Relaxed structures: NbMoN2

Hydrostatic pressure was applied to NbMoN2. The atoms and the lattice relaxed at each pressure.

NbMoN2 (P-6m2), unstable to distortion according to a learned potential, relaxed in PBEsol (VASP):
{"group": "P-6m2", "cell": {"a": 2.895, "c": 11.222}, "sites": [["Mo", "2h", "1/3", "2/3", 0.1223], ["N", "1d", "1/3", "2/3", 0.5], ["N", "1e", "2/3", "1/3", 0], ["N", "2g", 0, 0, 0.244], ["Nb", "2i", "2/3", "1/3", 0.3714]]}

NbMoN2 (P-6m2), at 5 GPa, relaxed in PBEsol (VASP):
{"group": "P-6m2", "cell": {"a": 2.88, "c": 11.185}, "sites": [["Mo", "2h", "1/3", "2/3", 0.1224], ["N", "1d", "1/3", "2/3", 0.5], ["N", "1e", "2/3", "1/3", 0], ["N", "2g", 0, 0, 0.244], ["Nb", "2i", "2/3", "1/3", 0.3714]]}

NbMoN2 (P-6m2), at 10 GPa, relaxed in PBEsol (VASP):
{"group": "P-6m2", "cell": {"a": 2.865, "c": 11.15}, "sites": [["Mo", "2h", "1/3", "2/3", 0.1225], ["N", "1d", "1/3", "2/3", 0.5], ["N", "1e", "2/3", "1/3", 0], ["N", "2g", 0, 0, 0.2441], ["Nb", "2i", "2/3", "1/3", 0.3715]]}

NbMoN2 (P-6m2), at 15 GPa, relaxed in PBEsol (VASP):
{"group": "P-6m2", "cell": {"a": 2.851, "c": 11.117}, "sites": [["Mo", "2h", "1/3", "2/3", 0.1226], ["N", "1d", "1/3", "2/3", 0.5], ["N", "1e", "2/3", "1/3", 0], ["N", "2g", 0, 0, 0.2441], ["Nb", "2i", "2/3", "1/3", 0.3715]]}

NbMoN2 (P-6m2), at 20 GPa, relaxed in PBEsol (VASP):
{"group": "P-6m2", "cell": {"a": 2.838, "c": 11.087}, "sites": [["Mo", "2h", "1/3", "2/3", 0.1227], ["N", "1d", "1/3", "2/3", 0.5], ["N", "1e", "2/3", "1/3", 0], ["N", "2g", 0, 0, 0.2442], ["Nb", "2i", "2/3", "1/3", 0.3715]]}
